Relaxed structures: Ta2NbWCo8

One point defect at a time was put into Ta2NbWCo8: Co vacancy (site 4 of 4); Ta vacancy (next to 12 Co, 3 Ta and 1 W); C interstitial. The perfect cell has 36 atoms. Its lattice was held, and the atoms relaxed.

Ta2NbWCo8 (P3m1), spin-polarized, relaxed in r2SCAN:
{"group": "P3m1", "cell": {"a": 4.762, "c": 7.797}, "sites": [["Co", "1c", "2/3", "1/3", 0.0016], ["Co", "1c", "2/3", "1/3", 0.5023], ["Co", "3d", 0.0072, 0.5036, 0.7503], ["Co", "3d", 0.3271, 0.1636, 0.25], ["Nb", "1a", 0, 0, 0.9467], ["Ta", "1a", 0, 0, 0.562], ["Ta", "1b", "1/3", "2/3", 0.4304], ["W", "1b", "1/3", "2/3", 0.0561]]}

Ta2NbWCo8 (P3m1), spin-polarized, relaxed in PBEsol:
{"group": "P3m1", "cell": {"a": 4.68, "c": 7.631}, "sites": [["Co", "1c", "2/3", "1/3", 0.4991], ["Co", "1c", "2/3", "1/3", 0.9999], ["Co", "3d", 0.0032, 0.5016, 0.2496], ["Co", "3d", 0.3318, 0.1659, 0.7505], ["Nb", "1a", 0, 0, 0.0598], ["Ta", "1a", 0, 0, 0.432], ["Ta", "1b", "1/3", "2/3", 0.5725], ["W", "1b", "1/3", "2/3", 0.9362]]}

A neutral Co vacancy (site 4 of 4) in Ta2NbWCo8 (P3m1), 36-atom cell, spin-polarized, relaxed in r2SCAN:
35
Lattice="0 0 -7.7973 7.1425 4.1237 0 7.1425 -4.1237 0" pbc="T T T"
W 4.761 -2.748 -7.357
W 7.141 1.375 -7.357
W 2.408 1.359 -7.346
Co 3.597 -0.675 -5.851
Co 5.927 -0.673 -5.855
Co 4.764 1.346 -5.851
Co 7.145 -2.763 -5.843
Co 1.167 -0.665 -5.85
Co 8.346 -0.682 -5.843
Co 10.683 -0.678 -5.85
Co 13.104 -0.677 -5.846
Co 9.519 1.362 -5.846
Ta 2.402 1.362 -4.463
Ta 4.77 -2.73 -4.439
Ta 7.13 1.358 -4.439
Co 2.389 -1.374 -3.866
Co 4.766 2.742 -3.866
Co 7.213 -1.415 -3.828
Ta 4.759 0.001 -3.386
Ta 9.537 0.012 -3.438
Ta 7.139 4.106 -3.438
Co 3.572 -2.062 -1.948
Co 5.988 -2.1 -1.947
Co 10.554 -2.033 -1.948
Co 7.193 -0.012 -1.947
Co 11.902 0.046 -1.936
Co 2.276 0.124 -1.948
Co 8.292 2.041 -1.936
Co 5.952 2.061 -1.948
Nb 0.005 0.001 -0.401
Nb 4.77 -0.005 -0.447
Nb 9.525 -0.005 -0.401
Co 2.396 -1.381 -0.002
Co 7.208 -1.412 -0.039
Co 4.775 2.739 -0.002

A neutral Co vacancy (site 4 of 4) in Ta2NbWCo8 (P3m1), 36-atom cell, spin-polarized, relaxed in PBEsol:
35
Lattice="0 0 -7.6312 7.02 4.053 0 7.02 -4.053 0" pbc="T T T"
W 11.667 1.343 -7.154
W 7.011 1.383 -7.154
W 2.358 1.341 -7.125
Co 7.042 -2.722 -5.732
Co 1.174 -0.678 -5.725
Co 3.54 -0.684 -5.719
Co 5.899 -0.704 -5.711
Co 8.218 -0.685 -5.732
Co 10.534 -0.677 -5.725
Co 4.703 1.329 -5.719
Co 9.364 1.345 -5.728
Co 5.857 3.377 -5.728
Ta 4.688 -2.693 -4.38
Ta 9.355 -2.699 -4.375
Ta 7.016 1.339 -4.38
Co 11.671 -1.356 -3.799
Co 2.33 -1.323 -3.799
Co 7.121 -1.41 -3.741
Ta 4.669 0.006 -3.312
Ta 9.375 0.047 -3.324
Ta 6.987 4.017 -3.324
Co 3.547 -1.957 -1.908
Co 5.891 -2.046 -1.916
Co 10.379 -2 -1.905
Co 7.057 -0.026 -1.916
Co 11.685 0.027 -1.9
Co 2.241 0.118 -1.905
Co 5.808 1.959 -1.908
Co 8.159 2.026 -1.9
Nb 4.699 -0.011 -0.416
Nb 9.346 0.016 -0.441
Nb 14.019 0.004 -0.441
Co 7.097 -1.395 -0.049
Co 2.339 -1.316 -0.01
Co 4.649 2.685 -0.01

A neutral Ta vacancy (next to 12 Co, 3 Ta and 1 W) in Ta2NbWCo8 (P3m1), 36-atom cell, spin-polarized, relaxed in r2SCAN:
{"group": "P31m", "cell": {"a": 8.247, "c": 7.797}, "sites": [["Co", "3c", 0, 0.1627, 0.7532], ["Co", "3c", 0, 0.337, 0.9998], ["Co", "3c", 0, 0.3371, 0.4995], ["Co", "3c", 0, 0.5052, 0.2514], ["Co", "6d", 0.1634, 0.8342, 0.2506], ["Co", "6d", 0.1685, 0.5059, 0.7487], ["Nb", "3c", 0, 0.6689, 0.9453], ["Ta", "2b", "1/3", "2/3", 0.4356], ["Ta", "3c", 0, 0.691, 0.5569], ["W", "1a", 0, 0, 0.0731], ["W", "2b", "1/3", "2/3", 0.0573]]}

A neutral Ta vacancy (next to 12 Co, 3 Ta and 1 W) in Ta2NbWCo8 (P3m1), 36-atom cell, spin-polarized, relaxed in PBEsol:
{"group": "P31m", "cell": {"a": 8.106, "c": 7.631}, "sites": [["Co", "3c", 0, 0.1645, 0.7581], ["Co", "3c", 0, 0.3369, 0.9986], ["Co", "3c", 0, 0.3402, 0.5008], ["Co", "3c", 0, 0.5024, 0.2503], ["Co", "6d", 0.1666, 0.8317, 0.247], ["Co", "6d", 0.1686, 0.5042, 0.7484], ["Nb", "3c", 0, 0.6645, 0.9336], ["Ta", "2b", "1/3", "2/3", 0.438], ["Ta", "3c", 0, 0.6997, 0.5534], ["W", "1a", 0, 0, 0.0964], ["W", "2b", "1/3", "2/3", 0.072]]}

A neutral C interstitial in Ta2NbWCo8 (P3m1), 36-atom cell, spin-polarized, relaxed in r2SCAN:
37
Lattice="0 0 -7.7973 7.1425 4.1237 0 7.1425 -4.1237 0" pbc="T T T"
Co 11.785 -1.426 -7.76
W 2.212 1.029 -7.579
W 7.095 1.295 -7.379
W 11.873 1.352 -7.346
C 10.091 -1.655 -6.516
Co 7.084 -2.775 -5.882
Co 1.164 -0.672 -5.883
Co 3.598 -0.722 -5.878
Co 8.384 -0.711 -5.873
Co 5.93 -0.641 -5.875
Co 4.696 1.374 -5.854
Co 6.034 3.401 -5.863
Co 9.439 1.393 -5.848
Co 10.868 -0.361 -5.612
Ta 9.529 -2.712 -4.584
Ta 7.147 1.337 -4.475
Ta 4.824 -2.625 -4.38
Co 7.162 -1.366 -3.92
Co 9.525 2.713 -3.925
Co 4.861 2.75 -3.848
Ta 0.049 0.009 -3.454
Ta 9.555 -0.03 -3.371
Ta 4.721 0.068 -3.416
Co 2.364 -0.056 -2.062
Co 5.914 -2.108 -1.979
Co 8.331 -2.128 -2.004
Co 7.133 -0.015 -1.976
Co 3.507 2.001 -2.006
Co 8.292 1.98 -1.989
Co 10.727 1.986 -1.966
Co 11.876 -0.01 -1.946
Co 5.953 1.995 -1.931
Nb 4.732 -0.076 -0.459
Nb 6.976 4.013 -0.493
Nb 9.516 -0.144 -0.359
Co 7.092 -1.43 -0.02
Co 9.472 2.59 -0.046

A neutral C interstitial in Ta2NbWCo8 (P3m1), 36-atom cell, spin-polarized, relaxed in PBEsol:
37
Lattice="0 0 -7.6312 7.02 4.053 0 7.02 -4.053 0" pbc="T T T"
Co 11.597 -1.349 -7.601
W 2.125 0.987 -7.422
W 7.065 1.315 -7.169
W 4.602 -2.641 -7.143
C 9.978 -1.643 -6.409
Co 6.886 -2.724 -5.761
Co 3.556 -0.788 -5.752
Co 5.887 -0.581 -5.76
Co 9.224 1.354 -5.777
Co 8.279 -0.774 -5.745
Co 1.195 -0.618 -5.74
Co 4.526 1.352 -5.726
Co 5.951 3.268 -5.726
Co 10.717 -0.36 -5.483
Ta 9.311 -2.716 -4.461
Ta 7.019 1.287 -4.387
Ta 4.738 -2.57 -4.291
Co 9.366 2.613 -3.868
Co 7.005 -1.367 -3.836
Co 4.828 2.653 -3.771
Ta 9.381 -0.021 -3.275
Ta 4.641 0.056 -3.309
Ta 7.041 4.007 -3.33
Co 2.333 -0.05 -2.037
Co 3.484 1.977 -1.993
Co 8.159 1.962 -1.955
Co 5.825 -2.068 -1.927
Co 8.173 -2.067 -1.932
Co 7.006 -0.024 -1.945
Co 11.673 -0.028 -1.928
Co 10.518 1.964 -1.912
Co 5.837 1.972 -1.808
Nb 13.817 -0.061 -0.509
Nb 4.693 -0.029 -0.49
Nb 9.358 -0.157 -0.425
Co 9.314 2.61 -0.06
Co 6.974 -1.338 -0.025
